Relaxed structures from a DFT study of interstitial Zn in HfS2 (P-3m1)

They can include metastable forms and reference structures, such as a clean host or a free molecule. Learned potentials proposed many of the starting structures, and made any amorphous part.

A periodic cell (Hf18S36Zn, charge +2), relaxed in r2SCAN+rVV10:
55
Lattice="10.8913 0 0 5.4457 9.4321 0 0 0 11.7602" pbc="T T T"
Hf 3.662 0.051 0
Hf 7.241 0.052 0.003
Hf 9.052 3.192 0.004
Hf 12.735 3.2 0.001
Hf 7.263 6.287 0.004
Hf 10.889 6.313 0.021
Hf 14.523 6.294 0.002
Hf 5.452 3.177 0.065
S 10.893 2.055 1.41
S 12.717 5.27 1.449
S 10.896 8.422 1.442
S 7.196 8.452 1.411
S 14.592 8.455 1.415
S 3.617 2.12 1.46
S 7.283 2.119 1.466
S 5.448 5.293 1.464
S 9.071 5.264 1.451
Zn -0.001 -0.001 2.937
S 5.448 1.048 4.418
S 3.624 4.204 4.42
S 7.269 4.203 4.417
S 10.894 4.181 4.401
S 9.059 7.356 4.403
S 12.725 7.354 4.402
S 1.749 1.017 4.454
S 9.144 1.019 4.452
S 5.447 7.418 4.457
Hf 5.449 3.153 5.846
Hf 10.893 6.297 5.801
Hf 9.081 3.182 5.859
Hf 12.708 3.179 5.862
Hf 7.29 6.281 5.861
Hf 14.493 6.277 5.865
Hf 9.103 9.43 5.862
Hf 12.676 9.424 5.863
Hf 10.887 0.005 6.128
S 3.619 2.098 7.268
S 7.275 2.095 7.266
S 5.446 5.261 7.268
S 9.095 5.257 7.281
S 12.688 5.258 7.283
S 7.314 8.364 7.349
S 10.892 8.37 7.283
S 10.894 2.162 7.351
S 14.47 8.363 7.35
S 1.868 1.112 10.278
S 5.449 1.103 10.343
S 9.031 1.11 10.276
S 3.655 4.214 10.344
S 7.248 4.215 10.341
S 5.449 7.313 10.28
S 10.892 4.208 10.353
S 9.069 7.375 10.36
S 12.718 7.377 10.362
Hf 10.898 0.043 11.505

A periodic cell (Hf18S36Zn, charge +2), relaxed in r2SCAN+rVV10:
55
Lattice="10.8913 0 0 5.4457 9.4321 0 0 0 11.7602" pbc="T T T"
Hf 5.545 9.401 0.015
S 12.729 5.253 1.343
S 3.712 2.063 1.39
S 7.364 2.06 1.399
S 10.99 2.085 1.416
S 5.537 5.221 1.392
S 9.231 5.259 1.368
S 7.376 8.344 1.401
S 10.974 8.29 1.358
S 14.602 8.338 1.408
Zn 10.699 6.454 2.908
S 1.793 1.044 4.388
S 5.4 1.019 4.372
S 9.027 1.046 4.387
S 3.574 4.192 4.37
S 7.238 4.2 4.376
S 10.851 4.263 4.43
S 5.411 7.324 4.39
S 9.082 7.308 4.437
S 12.594 7.293 4.419
Hf 7.217 0.023 5.834
Hf 10.856 0.003 5.813
Hf 5.41 3.133 5.768
Hf 9.018 3.122 5.831
Hf 12.679 3.125 5.817
Hf 14.501 6.274 5.815
Hf 3.597 0.038 5.858
Hf 7.181 6.258 5.854
Hf 10.858 6.27 6.1
S 10.85 2.1 7.244
S 7.233 8.371 7.243
S 14.472 8.374 7.229
S 3.603 2.111 7.256
S 7.206 2.1 7.253
S 5.394 5.21 7.252
S 8.988 5.206 7.324
S 12.722 5.204 7.318
S 10.857 8.431 7.326
S 10.976 4.102 10.221
S 9.126 7.33 10.222
S 12.848 7.346 10.216
S 1.883 1.028 10.285
S 5.547 1.003 10.306
S 9.191 1.013 10.291
S 3.724 4.161 10.293
S 7.373 4.163 10.31
S 5.526 7.328 10.288
Hf 11.011 6.247 11.447
Hf 1.914 3.11 11.722
Hf 5.537 3.113 11.731
Hf 9.177 3.078 11.72
Hf 3.738 6.255 11.716
Hf 7.321 6.276 11.687
Hf 9.131 9.425 11.681
Hf 12.843 9.42 11.707

A periodic cell (Hf36S72Zn, charge +2), relaxed in r2SCAN+rVV10:
109
Lattice="10.8913 -6.2881 -5.8801 0 12.5762 -5.8801 10.8913 6.2881 5.8801" pbc="T T T"
Zn 10.886 6.264 -8.82
S 10.891 -2.117 -7.291
S 9.076 1.052 -7.312
S 12.706 1.052 -7.312
S 7.27 4.197 -7.322
S 14.512 4.197 -7.323
S 10.891 4.263 -7.283
S 5.448 7.334 -7.314
S 9.14 7.298 -7.286
S 12.641 7.298 -7.286
S 16.334 7.334 -7.314
S 3.611 10.492 -7.292
S 7.264 10.479 -7.314
S 10.891 10.471 -7.325
S 14.518 10.479 -7.314
S 18.171 10.491 -7.292
Hf 10.891 0 -5.88
Hf 9.039 3.121 -5.871
Hf 12.744 3.121 -5.872
Hf 7.224 6.268 -5.875
Hf 14.558 6.268 -5.876
Hf 5.446 9.432 -5.881
Hf 16.337 9.432 -5.881
Hf 9.075 9.475 -5.876
Hf 12.707 9.474 -5.876
Hf 10.891 6.289 -5.619
S 10.891 -4.267 -4.474
S 10.891 2.117 -4.467
S 5.441 5.231 -4.451
S 16.341 5.231 -4.451
S 7.279 8.375 -4.47
S 14.503 8.375 -4.47
S 12.699 11.536 -4.45
S 1.752 11.564 -4.475
S 20.03 11.564 -4.476
S 9.077 -1.051 -4.446
S 12.706 -1.051 -4.446
S 7.248 2.097 -4.449
S 14.534 2.098 -4.449
S 9.029 5.213 -4.391
S 12.754 5.213 -4.392
S 3.627 8.386 -4.449
S 10.891 8.439 -4.392
S 18.156 8.387 -4.449
S 5.442 11.53 -4.447
S 9.083 11.536 -4.45
S 16.34 11.53 -4.447
S 1.862 1.076 -1.488
S 19.92 1.076 -1.488
S 10.891 16.715 -1.49
S 5.449 1.059 -1.429
S 9.07 1.052 -1.443
S 12.712 1.052 -1.443
S 16.332 1.059 -1.429
S 3.64 4.19 -1.429
S 7.254 4.189 -1.428
S 10.891 4.192 -1.434
S 14.528 4.189 -1.428
S 18.142 4.19 -1.429
S 5.445 7.329 -1.443
S 9.075 7.337 -1.434
S 12.707 7.337 -1.434
S 16.337 7.329 -1.443
S 7.267 10.484 -1.444
S 10.891 10.487 -1.429
S 14.515 10.484 -1.444
S 9.083 13.615 -1.431
S 12.699 13.615 -1.431
Hf 3.668 0.021 -0.005
Hf 7.267 0.011 0.001
Hf 10.891 0.021 -0.023
Hf 14.515 0.01 0.001
Hf 18.114 0.021 -0.006
Hf 1.849 3.166 -0.003
Hf 5.464 3.156 0.024
Hf 9.079 3.151 0
Hf 12.703 3.151 0
Hf 16.319 3.156 0.025
Hf 19.933 3.166 -0.004
Hf 3.642 6.287 0
Hf 7.268 6.288 0
Hf 10.891 6.288 0
Hf 14.514 6.288 0
Hf 18.141 6.287 0
Hf 5.465 9.422 -0.023
Hf 9.08 9.426 0
Hf 12.703 9.426 0
Hf 16.317 9.422 -0.023
Hf 7.267 12.566 0
Hf 10.891 12.555 0.023
Hf 14.515 12.566 -0.001
Hf 9.076 15.677 -0.008
Hf 12.706 15.678 -0.007
S 3.622 2.091 1.444
S 7.267 2.093 1.444
S 10.891 2.09 1.429
S 14.515 2.093 1.444
S 18.161 2.091 1.444
S 5.446 5.248 1.444
S 9.076 5.241 1.434
S 12.706 5.241 1.434
S 16.337 5.248 1.444
S 7.255 8.388 1.429
S 10.891 8.385 1.434
S 14.527 8.388 1.429
S 9.07 11.525 1.443
S 12.712 11.525 1.443
S 10.891 14.682 1.443
Hf 10.891 6.29 5.62

A periodic cell (Hf36S72Zn, charge +2), relaxed in r2SCAN+rVV10:
109
Lattice="10.8913 -6.2881 -5.8801 0 12.5762 -5.8801 10.8913 6.2881 5.8801" pbc="T T T"
Hf 10.902 6.284 -11.499
S 10.892 -2.104 -7.317
S 9.075 1.055 -7.325
S 12.717 1.054 -7.324
S 7.261 4.191 -7.312
S 10.896 4.195 -7.317
S 14.529 4.192 -7.311
S 5.451 7.33 -7.326
S 9.081 7.337 -7.317
S 12.71 7.337 -7.316
S 16.34 7.331 -7.324
S 3.626 10.487 -7.331
S 7.273 10.486 -7.328
S 10.895 10.487 -7.312
S 14.519 10.483 -7.326
S 18.163 10.49 -7.32
Hf 9.081 -3.089 -5.854
Hf 12.711 -3.103 -5.874
Hf 7.268 0.015 -5.885
Hf 10.897 0.027 -5.903
Hf 14.52 0.01 -5.88
Hf 5.472 3.156 -5.859
Hf 9.085 3.153 -5.882
Hf 12.705 3.154 -5.88
Hf 16.318 3.158 -5.858
Hf 3.648 6.293 -5.881
Hf 7.274 6.29 -5.881
Hf 10.894 6.29 -5.881
Hf 14.517 6.29 -5.88
Hf 18.145 6.293 -5.878
Hf 1.849 9.413 -5.886
Hf 5.467 9.424 -5.908
Hf 9.083 9.426 -5.882
Hf 12.706 9.426 -5.883
Hf 16.321 9.419 -5.904
Hf 19.939 9.413 -5.875
Hf 18.111 12.548 -5.859
Hf 3.669 12.559 -5.888
Hf 7.27 12.565 -5.883
Hf 10.897 12.555 -5.86
Hf 14.516 12.567 -5.886
S 12.703 -1.038 -4.451
S 10.895 2.093 -4.451
S 3.643 8.391 -4.457
S 7.257 8.39 -4.454
S 14.53 8.388 -4.451
S 5.449 11.522 -4.458
S 10.898 -4.14 -4.387
S 9.087 -1.03 -4.444
S 7.272 2.095 -4.438
S 14.518 2.094 -4.438
S 5.45 5.25 -4.439
S 9.08 5.241 -4.446
S 12.71 5.242 -4.446
S 16.34 5.249 -4.437
S 10.895 8.385 -4.447
S 18.145 8.387 -4.45
S 1.871 11.502 -4.396
S 9.072 11.524 -4.44
S 12.716 11.525 -4.439
S 16.331 11.515 -4.447
S 19.927 11.502 -4.389
S 10.894 4.139 -1.493
S 9.035 7.361 -1.491
S 12.759 7.364 -1.492
S 1.746 1.015 -1.409
S 5.447 1.05 -1.439
S 9.087 1.042 -1.434
S 12.703 1.043 -1.432
S 16.348 1.045 -1.429
S 20.023 1.023 -1.397
S 3.63 4.191 -1.434
S 7.284 4.204 -1.413
S 14.513 4.201 -1.415
S 18.165 4.191 -1.428
S 5.444 7.35 -1.432
S 16.344 7.347 -1.431
S 7.249 10.483 -1.434
S 10.896 10.459 -1.414
S 14.538 10.48 -1.433
S 9.08 13.63 -1.434
S 12.709 13.628 -1.437
S 10.89 16.849 -1.403
Hf 10.904 6.283 -0.263
Hf 5.449 3.146 -0.001
Hf 9.08 3.097 -0.009
Hf 12.714 3.111 -0.004
Hf 16.343 3.146 0
Hf 7.227 6.311 -0.016
Hf 14.557 6.304 -0.003
Hf 9.038 9.456 -0.022
Hf 12.755 9.458 -0.014
Hf 10.894 12.577 -0.001
S 3.617 2.083 1.408
S 7.269 2.098 1.43
S 10.894 2.105 1.44
S 14.522 2.098 1.431
S 18.175 2.084 1.415
S 5.455 5.243 1.43
S 16.338 5.243 1.433
S 9.143 5.277 1.405
S 12.642 5.279 1.398
S 10.893 8.319 1.399
S 7.275 8.38 1.436
S 14.517 8.382 1.439
S 9.079 11.521 1.428
S 12.712 11.523 1.429
S 10.898 14.692 1.41
Zn 10.766 6.396 2.939

A periodic cell (Hf18S36Zn, charge +2), relaxed in r2SCAN+rVV10:
55
Lattice="10.8913 0 0 5.4457 9.4321 0 0 0 11.7602" pbc="T T T"
S 7.248 2.067 1.325
S 5.398 5.266 1.32
S 9.099 5.266 1.32
S 12.696 5.259 1.315
S 10.89 8.386 1.315
S 14.482 8.377 1.318
S 3.607 2.099 1.352
S 10.886 2.106 1.355
S 7.247 8.392 1.356
Zn 12.652 7.31 2.371
S 1.808 1.049 4.408
S 5.469 1.027 4.419
S 9.046 1.023 4.421
S 3.623 4.228 4.423
S 7.253 4.195 4.383
S 10.892 4.23 4.426
S 5.406 7.33 4.423
S 9.105 7.328 4.428
S 12.705 7.341 4.563
Hf 3.622 0.013 5.847
Hf 1.815 3.139 5.848
Hf 5.435 3.138 5.8
Hf 9.076 3.137 5.8
Hf 7.252 6.302 5.805
Hf 10.891 0.006 5.853
Hf 7.257 0.085 5.965
Hf 10.811 6.247 5.973
Hf 3.699 6.251 5.965
S 3.631 2.103 7.273
S 10.879 2.104 7.269
S 7.254 2.157 7.304
S 5.491 5.207 7.303
S 9.018 5.21 7.304
S 12.703 5.234 7.311
S 7.258 8.38 7.27
S 10.88 8.392 7.311
S 14.522 8.391 7.315
S 1.796 1.053 10.234
S 5.392 1.064 10.216
S 9.106 1.063 10.214
S 3.61 4.16 10.212
S 7.248 4.198 10.248
S 10.885 4.159 10.207
S 12.691 7.345 10.18
S 5.462 7.377 10.214
S 9.033 7.372 10.208
Hf 7.256 0.067 11.517
Hf 3.669 6.27 11.509
Hf 10.828 6.266 11.507
Hf 0.02 0.027 11.687
Hf 3.581 0.025 11.67
Hf 1.801 3.114 11.665
Hf 5.442 3.154 11.693
Hf 9.054 3.156 11.685
Hf 7.248 6.282 11.684

A periodic cell (Hf36S72Zn, charge +2), relaxed in r2SCAN+rVV10:
109
Lattice="10.8913 -6.2881 -5.8801 0 12.5762 -5.8801 10.8913 6.2881 5.8801" pbc="T T T"
Hf 10.817 6.246 -11.592
S 10.923 -2.117 -7.253
S 9.078 1.049 -7.312
S 12.705 1.045 -7.307
S 7.279 4.203 -7.321
S 10.887 4.192 -7.311
S 14.523 4.191 -7.311
S 5.448 7.338 -7.312
S 9.073 7.333 -7.311
S 12.705 7.335 -7.311
S 16.338 7.332 -7.311
S 3.627 10.52 -7.254
S 7.257 10.481 -7.308
S 10.891 10.481 -7.311
S 14.519 10.482 -7.312
S 18.155 10.482 -7.307
Hf 7.276 -0.014 -5.881
Hf 10.879 0.02 -5.878
Hf 14.531 0.02 -5.879
Hf 9.097 3.147 -5.864
Hf 16.316 3.149 -5.865
Hf 5.514 3.183 -5.919
Hf 12.704 3.151 -5.882
Hf 3.627 6.308 -5.881
Hf 7.274 6.304 -5.864
Hf 10.896 6.29 -5.876
Hf 14.514 6.29 -5.876
Hf 18.137 6.301 -5.866
Hf 5.458 9.413 -5.879
Hf 9.081 9.426 -5.882
Hf 12.705 9.424 -5.877
Hf 16.33 9.428 -5.884
Hf 19.956 9.416 -5.879
Hf 7.283 12.573 -5.88
Hf 10.884 12.555 -5.867
Hf 14.527 12.556 -5.868
Hf 18.132 12.574 -5.879
Hf 9.079 -3.148 -5.842
Hf 1.813 9.437 -5.843
Hf 12.706 -3.059 -5.713
Hf 3.704 12.534 -5.714
S 7.246 2.094 -4.456
S 5.438 5.227 -4.457
S 10.881 -4.187 -4.366
S 9.066 -1.036 -4.431
S 12.706 -0.977 -4.385
S 10.892 2.102 -4.434
S 14.52 2.103 -4.437
S 9.078 5.24 -4.439
S 12.706 5.238 -4.445
S 16.333 5.242 -4.439
S 3.636 8.37 -4.432
S 7.266 8.382 -4.434
S 10.889 8.383 -4.445
S 14.522 8.384 -4.446
S 18.146 8.38 -4.437
S 1.815 11.518 -4.367
S 5.508 11.492 -4.387
S 9.082 11.523 -4.437
S 12.706 11.524 -4.441
S 16.331 11.524 -4.438
S 19.905 11.493 -4.385
S 12.705 1.022 -1.45
S 10.893 4.15 -1.485
S 14.518 4.149 -1.484
S 12.706 7.335 -1.526
S 9.039 7.361 -1.483
S 16.371 7.362 -1.479
S 10.851 10.498 -1.482
S 14.561 10.496 -1.478
S 5.41 1.029 -1.374
S 9.075 1.043 -1.433
S 16.339 1.043 -1.432
S 20.004 1.03 -1.375
S 3.596 4.172 -1.373
S 7.235 4.177 -1.427
S 18.176 4.178 -1.429
S 5.441 7.339 -1.432
S 7.239 10.491 -1.447
S 9.072 13.628 -1.431
S 12.706 13.652 -1.428
S 10.893 16.81 -1.374
S 1.815 1.051 -1.248
Hf 10.839 6.258 -0.187
Hf 14.571 6.258 -0.184
Hf 12.705 9.49 -0.183
Hf 12.706 3.059 -0.051
Hf 5.439 3.14 0.038
Hf 9.057 3.135 -0.003
Hf 16.355 3.136 -0.002
Hf 7.244 6.276 -0.001
Hf 9.004 9.473 -0.047
Hf 10.893 12.595 -0.001
S 7.277 2.096 1.446
S 10.899 2.107 1.419
S 14.512 2.108 1.418
S 18.134 2.096 1.448
S 5.454 5.253 1.448
S 9.121 5.264 1.384
S 12.705 5.25 1.367
S 16.291 5.264 1.385
S 7.275 8.384 1.421
S 10.904 8.375 1.368
S 14.499 8.371 1.368
S 9.082 11.514 1.421
S 12.706 11.476 1.385
S 10.883 14.656 1.449
S 3.638 2.1 1.514
Zn 12.687 7.317 2.423

A periodic cell (Hf18S36Zn, charge +2), relaxed in r2SCAN+rVV10:
55
Lattice="10.8913 0 0 5.4457 9.4321 0 0 0 11.7602" pbc="T T T"
Hf 1.883 3.095 0.029
Hf 9.128 9.385 0.045
Hf 5.519 9.39 0.055
Hf 7.324 0.009 0.211
Hf 3.78 6.198 0.163
Hf 10.861 6.195 0.178
S 3.7 2.051 1.455
S 7.322 2.11 1.502
S 10.949 2.058 1.458
S 5.566 5.156 1.496
S 9.078 5.155 1.503
S 12.77 5.193 1.496
S 7.324 8.319 1.466
S 10.927 8.338 1.528
S 14.61 8.334 1.528
S 1.817 1.12 4.418
S 5.404 1.107 4.379
S 9.121 1.105 4.373
S 3.615 4.175 4.419
S 7.263 4.218 4.442
S 10.91 4.173 4.419
S 5.455 7.394 4.418
S 9.061 7.394 4.419
S 12.707 7.35 4.359
Hf 7.27 0.089 5.636
Hf 3.654 6.268 5.738
Hf 10.868 6.273 5.734
Hf 0.055 0.074 5.822
Hf 3.586 0.073 5.826
Hf 5.449 3.184 5.888
Hf 9.07 3.186 5.883
Hf 12.705 3.186 5.937
Hf 7.256 6.308 5.868
S 10.887 8.41 7.236
S 14.519 8.413 7.232
S 3.636 2.116 7.32
S 7.261 2.058 7.256
S 10.886 2.114 7.317
S 5.421 5.284 7.283
S 9.099 5.285 7.277
S 12.705 5.334 7.281
S 7.263 8.437 7.278
Zn 12.699 7.982 8.491
S 7.324 4.139 10.328
S 1.877 0.997 10.36
S 5.553 0.954 10.384
S 9.098 0.955 10.387
S 3.698 4.179 10.376
S 10.952 4.182 10.381
S 5.473 7.283 10.376
S 9.175 7.275 10.376
S 12.768 7.254 10.536
Hf 5.507 3.087 11.749
Hf 7.322 6.246 11.75
Hf 9.144 3.084 11.75

A periodic cell (Hf36S72Zn, charge +2), relaxed in r2SCAN+rVV10:
109
Lattice="10.8913 -6.2881 -5.8801 0 12.5762 -5.8801 10.8913 6.2881 5.8801" pbc="T T T"
Zn 12.713 7.344 -9.343
S 10.859 -2.078 -7.372
S 3.634 10.441 -7.363
S 9.075 1.051 -7.322
S 12.713 1.071 -7.317
S 7.269 4.194 -7.318
S 10.901 4.232 -7.264
S 14.525 4.233 -7.264
S 5.453 7.332 -7.319
S 9.12 7.32 -7.26
S 16.307 7.321 -7.261
S 7.289 10.469 -7.308
S 10.932 10.456 -7.257
S 14.495 10.457 -7.257
S 18.139 10.469 -7.311
S 12.714 7.336 -7.13
Hf 7.254 0.019 -5.866
Hf 10.896 0.02 -5.89
Hf 9.072 3.127 -5.894
Hf 12.713 3.144 -5.855
Hf 3.649 6.267 -5.866
Hf 7.247 6.286 -5.889
Hf 5.468 9.421 -5.884
Hf 7.288 12.569 -5.883
Hf 18.14 12.567 -5.884
Hf 9.084 9.431 -5.846
Hf 16.343 9.431 -5.848
Hf 10.824 6.245 -5.717
Hf 14.602 6.245 -5.716
Hf 12.713 9.515 -5.715
S 10.912 -4.199 -4.517
S 9.088 -1.065 -4.467
S 12.713 -1.095 -4.508
S 3.625 8.396 -4.462
S 1.821 11.546 -4.512
S 5.41 11.553 -4.5
S 20.015 11.551 -4.498
S 7.264 2.096 -4.443
S 10.89 2.08 -4.442
S 14.538 2.08 -4.444
S 5.451 5.234 -4.44
S 9.02 5.202 -4.394
S 12.714 5.224 -4.376
S 16.408 5.201 -4.395
S 7.252 8.382 -4.437
S 10.887 8.386 -4.371
S 14.541 8.387 -4.371
S 18.176 8.382 -4.438
S 9.075 11.541 -4.434
S 16.353 11.54 -4.434
S 12.714 11.596 -4.385
S 1.82 1.046 -1.528
S 5.488 1.07 -1.486
S 19.937 1.069 -1.487
S 3.674 4.209 -1.491
S 7.291 4.203 -1.452
S 10.9 16.729 -1.486
S 9.092 1.05 -1.435
S 12.714 1.043 -1.429
S 16.336 1.05 -1.434
S 10.895 4.189 -1.434
S 14.532 4.19 -1.431
S 18.134 4.204 -1.449
S 5.459 7.338 -1.444
S 9.083 7.333 -1.438
S 12.714 7.335 -1.433
S 16.344 7.333 -1.435
S 7.267 10.483 -1.439
S 10.901 10.484 -1.436
S 14.528 10.484 -1.435
S 9.083 13.621 -1.439
S 12.714 13.601 -1.447
Hf 3.687 -0.026 -0.182
Hf 1.82 3.201 -0.188
Hf 5.523 3.186 -0.063
Hf 19.903 3.185 -0.063
Hf 12.712 15.638 -0.054
Hf 10.89 0.015 -0.002
Hf 14.537 0.015 -0.002
Hf 9.105 3.146 0.017
Hf 16.322 3.146 0.02
Hf 12.713 3.15 -0.006
Hf 3.64 6.308 -0.012
Hf 7.282 6.307 0.01
Hf 10.904 6.29 0
Hf 14.524 6.291 0.002
Hf 5.464 9.415 -0.016
Hf 9.089 9.428 -0.013
Hf 12.713 9.426 0
Hf 16.338 9.428 -0.01
Hf 7.288 12.575 -0.011
Hf 10.886 12.556 0.014
Hf 9.067 15.711 -0.005
S 3.617 2.092 1.366
S 7.248 2.101 1.417
S 10.899 2.1 1.442
S 14.527 2.099 1.443
S 18.179 2.099 1.417
S 5.448 5.224 1.411
S 9.084 5.242 1.437
S 12.713 5.238 1.432
S 16.343 5.241 1.439
S 7.272 8.383 1.434
S 10.895 8.385 1.429
S 14.531 8.386 1.43
S 9.084 11.522 1.438
S 12.713 11.527 1.436
S 10.909 14.684 1.418
Hf 10.846 6.26 5.698

A periodic cell (Hf18S36Zn, charge +2), relaxed in HSE06:
55
Lattice="10.8913 0 0 5.4457 9.4321 0 0 0 11.7602" pbc="T T T"
Hf 7.24 0.051 0.001
Hf 9.052 3.189 0.002
Hf 12.731 3.199 0
Hf 7.264 6.286 0
Hf 10.889 6.309 0.015
Hf 14.522 6.292 -0.001
Hf 5.454 3.175 0.062
S 10.892 2.046 1.399
S 9.07 5.264 1.444
S 12.716 5.27 1.443
S 10.898 8.418 1.436
S 7.192 8.454 1.399
S 14.597 8.456 1.401
S 3.615 2.12 1.453
S 7.285 2.118 1.462
S 5.448 5.293 1.456
Zn 10.889 0.002 2.935
S 5.448 1.052 4.424
S 3.625 4.204 4.426
S 7.27 4.205 4.424
S 10.894 4.181 4.408
S 9.059 7.358 4.41
S 12.726 7.357 4.408
S 1.742 1.015 4.465
S 9.149 1.017 4.465
S 5.447 7.425 4.468
Hf 10.894 6.298 5.804
Hf 3.658 0 5.865
Hf 5.45 3.155 5.852
Hf 9.081 3.183 5.863
Hf 12.708 3.181 5.865
Hf 7.291 6.282 5.865
Hf 14.492 6.278 5.868
Hf 12.676 9.426 5.866
Hf 10.886 0.006 6.144
S 3.619 2.099 7.268
S 7.278 2.096 7.267
S 5.446 5.267 7.268
S 9.097 5.259 7.283
S 12.687 5.26 7.285
S 10.892 8.37 7.284
S 10.894 2.171 7.356
S 7.321 8.363 7.354
S 14.463 8.36 7.356
S 1.878 1.115 10.272
S 5.45 1.103 10.341
S 9.022 1.113 10.268
S 3.655 4.21 10.345
S 7.248 4.212 10.34
S 5.448 7.302 10.274
S 10.89 4.203 10.352
S 9.067 7.376 10.36
S 12.718 7.378 10.362
Hf 10.898 0.039 11.485
Hf 3.665 0.048 11.758

A periodic cell (Hf18S36Zn, charge +1, net moment 1 μB), relaxed in HSE06:
55
Lattice="10.8913 0 0 5.4457 9.4321 0 0 0 11.7602" pbc="T T T"
Hf 3.665 0.052 0.002
Hf 7.235 0.053 0.003
Hf 1.848 3.191 0.008
Hf 9.05 3.183 0.008
Hf 7.262 6.285 0.007
Hf 10.894 6.31 0.02
Hf 14.518 6.29 0.001
Hf 5.449 3.174 0.058
S 10.892 2.051 1.411
S 9.071 5.258 1.448
S 7.204 8.446 1.414
S 10.897 8.412 1.442
S 14.584 8.449 1.419
S 3.623 2.114 1.466
S 7.277 2.115 1.471
S 5.444 5.287 1.463
S 12.718 5.262 1.452
Zn 10.888 0.002 2.935
S 1.754 1.022 4.447
S 5.448 1.058 4.418
S 3.624 4.211 4.417
S 7.269 4.21 4.421
S 10.898 4.188 4.401
S 9.064 7.363 4.398
S 12.72 7.363 4.398
S 9.137 1.024 4.451
S 5.449 7.421 4.456
Hf 5.445 3.155 5.847
Hf 10.896 6.301 5.808
Hf 9.083 3.184 5.857
Hf 12.713 3.182 5.863
Hf 7.293 6.289 5.859
Hf 14.488 6.284 5.859
Hf 9.108 9.429 5.862
Hf 12.674 9.423 5.864
Hf 10.887 0.005 6.108
S 3.62 2.095 7.272
S 7.277 2.096 7.267
S 10.892 2.162 7.339
S 5.443 5.264 7.266
S 9.093 5.255 7.279
S 12.691 5.257 7.288
S 7.312 8.364 7.344
S 10.893 8.368 7.29
S 14.471 8.362 7.35
S 1.869 1.113 10.276
S 5.448 1.105 10.336
S 9.032 1.111 10.279
S 3.651 4.214 10.34
S 7.251 4.216 10.345
S 5.451 7.311 10.29
S 10.894 4.204 10.355
S 9.067 7.376 10.359
S 12.717 7.382 10.359
Hf 10.898 0.04 11.521

A periodic cell (Hf18S36Zn, charge +2), relaxed in DD-RSH-CAM:
55
Lattice="10.8913 0 0 5.4457 9.4321 0 0 0 11.7602" pbc="T T T"
Hf 10.89 6.311 0.014
Hf 5.453 3.175 0.065
S 10.892 2.045 1.39
S 9.069 5.264 1.444
S 12.718 5.269 1.443
S 10.897 8.42 1.438
S 7.192 8.455 1.389
S 14.596 8.456 1.391
S 3.613 2.119 1.455
S 7.287 2.115 1.461
S 5.447 5.296 1.457
Zn 10.89 0.003 2.935
S 5.447 1.05 4.424
S 3.624 4.205 4.425
S 7.271 4.206 4.424
S 10.894 4.178 4.407
S 9.058 7.36 4.409
S 12.728 7.358 4.407
S 1.741 1.015 4.475
S 9.149 1.017 4.476
S 5.447 7.426 4.478
Hf 10.894 6.298 5.801
Hf 3.658 0 5.871
Hf 5.45 3.155 5.853
Hf 9.081 3.183 5.869
Hf 12.71 3.18 5.871
Hf 7.291 6.283 5.87
Hf 14.492 6.277 5.873
Hf 12.675 9.427 5.872
Hf 10.887 0.006 6.161
S 3.621 2.1 7.276
S 7.276 2.098 7.274
S 5.446 5.265 7.274
S 9.099 5.261 7.288
S 12.684 5.261 7.29
S 10.892 8.367 7.29
S 10.895 2.176 7.367
S 7.325 8.361 7.366
S 14.458 8.357 7.367
S 1.883 1.117 10.26
S 5.45 1.106 10.335
S 9.016 1.115 10.257
S 3.657 4.208 10.339
S 7.245 4.211 10.335
S 10.891 4.205 10.347
S 5.447 7.297 10.262
S 9.069 7.375 10.352
S 12.716 7.376 10.353
Hf 10.898 0.038 11.467
Hf 3.666 0.048 11.754
Hf 7.239 0.048 11.755
Hf 9.052 3.189 11.758
Hf 12.732 3.198 11.756
Hf 7.263 6.287 11.755
Hf 14.521 6.292 11.754

A periodic cell (Hf18S36Zn, charge +1, net moment 1 μB), relaxed in DD-RSH-CAM:
55
Lattice="10.8913 0 0 5.4457 9.4321 0 0 0 11.7602" pbc="T T T"
Hf 3.667 0.053 -0.001
Hf 7.234 0.054 0
Hf 1.849 3.193 0.005
Hf 9.048 3.184 0.005
Hf 7.261 6.284 0.004
Hf 10.894 6.309 0.021
Hf 5.449 3.174 0.059
S 10.891 2.052 1.405
S 7.203 8.446 1.408
S 10.898 8.412 1.446
S 14.584 8.449 1.413
S 3.621 2.113 1.47
S 7.279 2.114 1.476
S 5.444 5.288 1.469
S 9.069 5.258 1.452
S 12.719 5.262 1.456
Zn 10.889 0.002 2.935
S 5.447 1.058 4.415
S 3.623 4.212 4.413
S 7.271 4.211 4.418
S 10.897 4.186 4.395
S 9.063 7.362 4.393
S 12.721 7.363 4.394
S 1.754 1.022 4.453
S 9.138 1.024 4.457
S 5.449 7.42 4.462
Hf 5.445 3.155 5.846
Hf 10.895 6.3 5.806
Hf 9.084 3.186 5.861
Hf 12.713 3.184 5.866
Hf 7.295 6.288 5.862
Hf 14.486 6.283 5.863
Hf 9.109 9.427 5.865
Hf 12.673 9.422 5.866
Hf 10.888 0.005 6.121
S 3.621 2.096 7.278
S 7.276 2.097 7.273
S 10.892 2.167 7.349
S 5.443 5.264 7.272
S 9.095 5.256 7.285
S 12.689 5.258 7.295
S 10.894 8.366 7.297
S 7.315 8.362 7.353
S 14.467 8.36 7.36
S 1.873 1.115 10.266
S 5.447 1.107 10.329
S 9.028 1.114 10.27
S 3.653 4.212 10.333
S 7.249 4.215 10.339
S 10.894 4.204 10.349
S 5.451 7.307 10.28
S 9.069 7.375 10.353
S 12.715 7.38 10.352
Hf 10.898 0.04 11.509
Hf 14.518 6.289 11.758
